Computed properties of Ba2CaCl6 (P-62m)

This crystal was modelled from Ba2SrCl6 (P-62m) by replacing Sr by Ca.

Our DFT code relaxed the cell in r2SCAN, with our DFT code's soft PAW datasets, plane waves to 500 eV, Gaussian smearing of 0.02 eV. A copy was also relaxed with the hybrid HSE06 (VASP), PBEsol (our DFT code) and the hybrid PBE0-1/3+SOC (our DFT code).

Computing times, on virtual CPUs of a shared AMD EPYC server
Method | k-points | One run
r2SCAN (our DFT code) | 4×4×6 | 47 s on 1 CPU
PBEsol (our DFT code) | 4×4×6 | 25 s on 1 CPU
r2SCAN+D3(BJ) (our DFT code) | 4×4×6 | 16 s on 1 CPU
TASK (GPAW) | 4×4×6 | not given
HSE06 (VASP) | 2×2×4 | not given
PBE0-1/3+SOC (our DFT code) | 2×2×4 | 3.6 min on 2 CPUs
One run is the wall time to compute the 9-atom cell from scratch, at fixed geometry with those k-points, plus any analysis of its bands, orbitals and charges, which differs between methods. Semilocal runs correct the energies, forces and stresses of HSE06 (VASP) and PBE0-1/3+SOC (our DFT code) for a coarse k-mesh, and a single run's time leaves them out.

PBE0-1/3 is a global hybrid on PBE, with a third of exact exchange in place of PBE0's quarter. PBE0-1/3 typically makes a semiconductor's gap 1.1 eV too wide. The HSE06 k-mesh is coarse, which can put its gap about 0.05 eV off.

The crystal is hexagonal (P-62m). Its primitive cell in fractional coordinates:
a, b, c = 8.022, 8.022, 4.323 Å; α, β, γ = 90°, 90°, 120°
Cl 0.2405 0 0
Cl 0.7595 0.7595 0
Cl 0 0.2405 0
Cl 0.5931 0 0.5
Cl 0.4069 0.4069 0.5
Cl 0 0.5931 0.5
Ca 0 0 0.5
Ba 0.3333 0.6667 0
Ba 0.6667 0.3333 0

Property | r2SCAN | HSE06 | PBEsol | PBE0-1/3+SOC
Band gap (eV) | 4.63 | 5.48 | 3.96 | 6.79
Formation energy (eV/atom) | −2.854 | −2.639 | −2.572 | n/a
Volume per atom (Å³) | 26.77 | 26.89 | 25.59 | 26.72
Mean static permittivity | 10.8 | n/a | 11.2 | n/a
Bulk modulus (GPa) | n/a | n/a | 42 | 39
Harmonic-mean electron mass (m_e) | 0.588 | n/a | 0.570 | n/a
Harmonic-mean hole mass (m_e) | 1.25 | n/a | 1.11 | n/a
Mean electronic permittivity | 3.18 | n/a | 3.53 | n/a
Shear modulus (GPa) | n/a | n/a | 18 | 17
Debye temperature from elasticity (K) | n/a | n/a | 248 | 237
Highest TO phonon at Γ (cm⁻¹) | 237 | 231 | 235 | 234

In r2SCAN the gap is direct; the valence edge is mainly Cl p; the conduction edge is mainly Ba d.

At 0 K, r2SCAN finds no imaginary vibration at the zone centre.